Relaxed structures: AuCu2Li

Biaxial strain was applied to AuCu2Li in the (110) plane. Positive strain is tensile. The atoms and the rest of the lattice relaxed, so that the only stress is the imposed one.

AuCu2Li (I-4m2), relaxed in PBEsol (GPAW):
{"group": "I-4m2", "cell": {"a": 3.747, "c": 7.479}, "sites": [["Au", "2b", 0, 0, 0.5], ["Cu", "2a", 0, 0, 0], ["Cu", "2c", 0, 0.5, 0.25], ["Li", "2d", 0, 0.5, 0.75]]}

AuCu2Li (I-4m2), relaxed in vdW-DF3-opt1 (Quantum ESPRESSO):
{"group": "I-4m2", "cell": {"a": 3.737, "c": 7.437}, "sites": [["Au", "2b", 0, 0, 0.5], ["Cu", "2a", 0, 0, 0], ["Cu", "2c", 0, 0.5, 0.25], ["Li", "2d", 0, 0.5, 0.75]]}

AuCu2Li (I-4m2), relaxed in optB88-vdW (VASP):
{"group": "I-4m2", "cell": {"a": 3.803, "c": 7.529}, "sites": [["Au", "2b", 0, 0, 0.5], ["Cu", "2a", 0, 0, 0], ["Cu", "2c", 0, 0.5, 0.25], ["Li", "2d", 0, 0.5, 0.75]]}

AuCu2Li (I-4m2), +0.8% biaxial strain in the (110) plane, relaxed in r2SCAN (our DFT code):
{"group": "F222", "cell": {"a": 5.273, "b": 5.347, "c": 7.531}, "sites": [["Au", "4b", 0, 0, 0.5], ["Cu", "4a", 0, 0, 0], ["Cu", "4c", 0.25, 0.25, 0.25], ["Li", "4d", 0.25, 0.25, 0.75]]}

AuCu2Li (I-4m2), +0.8% biaxial strain in the (110) plane, relaxed in PBEsol (GPAW):
{"group": "F222", "cell": {"a": 5.268, "b": 5.341, "c": 7.539}, "sites": [["Au", "4b", 0, 0, 0.5], ["Cu", "4a", 0, 0, 0], ["Cu", "4c", 0.25, 0.25, 0.25], ["Li", "4d", 0.25, 0.25, 0.75]]}

AuCu2Li (I-4m2), +0.8% biaxial strain in the (110) plane, relaxed in vdW-DF3-opt1 (Quantum ESPRESSO):
{"group": "F222", "cell": {"a": 5.253, "b": 5.327, "c": 7.497}, "sites": [["Au", "4b", 0, 0, 0.5], ["Cu", "4a", 0, 0, 0], ["Cu", "4c", 0.25, 0.25, 0.25], ["Li", "4d", 0.25, 0.25, 0.75]]}

AuCu2Li (I-4m2), +1.6% biaxial strain in the (110) plane, relaxed in r2SCAN (our DFT code):
{"group": "F222", "cell": {"a": 5.246, "b": 5.39, "c": 7.591}, "sites": [["Au", "4b", 0, 0, 0.5], ["Cu", "4a", 0, 0, 0], ["Cu", "4c", 0.25, 0.25, 0.25], ["Li", "4d", 0.25, 0.25, 0.75]]}

AuCu2Li (I-4m2), +1.6% biaxial strain in the (110) plane, relaxed in PBEsol (GPAW):
{"group": "F222", "cell": {"a": 5.242, "b": 5.383, "c": 7.599}, "sites": [["Au", "4b", 0, 0, 0.5], ["Cu", "4a", 0, 0, 0], ["Cu", "4c", 0.25, 0.25, 0.25], ["Li", "4d", 0.25, 0.25, 0.75]]}

AuCu2Li (I-4m2), +1.6% biaxial strain in the (110) plane, relaxed in vdW-DF3-opt1 (Quantum ESPRESSO):
{"group": "F222", "cell": {"a": 5.226, "b": 5.37, "c": 7.557}, "sites": [["Au", "4b", 0, 0, 0.5], ["Cu", "4a", 0, 0, 0], ["Cu", "4c", 0.25, 0.25, 0.25], ["Li", "4d", 0.25, 0.25, 0.75]]}

AuCu2Li (I-4m2), +2.4% biaxial strain in the (110) plane, relaxed in r2SCAN (our DFT code):
{"group": "F222", "cell": {"a": 5.222, "b": 5.432, "c": 7.651}, "sites": [["Au", "4b", 0, 0, 0.5], ["Cu", "4a", 0, 0, 0], ["Cu", "4c", 0.25, 0.25, 0.25], ["Li", "4d", 0.25, 0.25, 0.75]]}

AuCu2Li (I-4m2), +2.4% biaxial strain in the (110) plane, relaxed in PBEsol (GPAW):
{"group": "F222", "cell": {"a": 5.219, "b": 5.426, "c": 7.659}, "sites": [["Au", "4b", 0, 0, 0.5], ["Cu", "4a", 0, 0, 0], ["Cu", "4c", 0.25, 0.25, 0.25], ["Li", "4d", 0.25, 0.25, 0.75]]}

AuCu2Li (I-4m2), +2.4% biaxial strain in the (110) plane, relaxed in vdW-DF3-opt1 (Quantum ESPRESSO):
{"group": "F222", "cell": {"a": 5.203, "b": 5.412, "c": 7.616}, "sites": [["Au", "4b", 0, 0, 0.5], ["Cu", "4a", 0, 0, 0], ["Cu", "4c", 0.25, 0.25, 0.25], ["Li", "4d", 0.25, 0.25, 0.75]]}

AuCu2Li (I-4m2), +2.4% biaxial strain in the (110) plane, relaxed in optB88-vdW (VASP):
{"group": "F222", "cell": {"a": 5.283, "b": 5.507, "c": 7.71}, "sites": [["Au", "4b", 0, 0, 0.5], ["Cu", "4a", 0, 0, 0], ["Cu", "4c", 0.25, 0.25, 0.25], ["Li", "4d", 0.25, 0.25, 0.75]]}

AuCu2Li (I-4m2), +2.4% biaxial strain in the (110) plane, other dimensions held, relaxed in r2SCAN (our DFT code):
{"group": "F222", "cell": {"a": 5.305, "b": 5.432, "c": 7.651}, "sites": [["Au", "4b", 0, 0, 0.5], ["Cu", "4a", 0, 0, 0], ["Cu", "4c", 0.25, 0.25, 0.25], ["Li", "4d", 0.25, 0.25, 0.75]]}

AuCu2Li (I-4m2), +2.4% biaxial strain in the (110) plane, other dimensions held, relaxed in PBEsol (GPAW):
{"group": "F222", "cell": {"a": 5.298, "b": 5.426, "c": 7.659}, "sites": [["Au", "4b", 0, 0, 0.5], ["Cu", "4a", 0, 0, 0], ["Cu", "4c", 0.25, 0.25, 0.25], ["Li", "4d", 0.25, 0.25, 0.75]]}

AuCu2Li (I-4m2), +2.4% biaxial strain in the (110) plane, other dimensions held, relaxed in vdW-DF3-opt1 (Quantum ESPRESSO):
{"group": "F222", "cell": {"a": 5.285, "b": 5.412, "c": 7.616}, "sites": [["Au", "4b", 0, 0, 0.5], ["Cu", "4a", 0, 0, 0], ["Cu", "4c", 0.25, 0.25, 0.25], ["Li", "4d", 0.25, 0.25, 0.75]]}
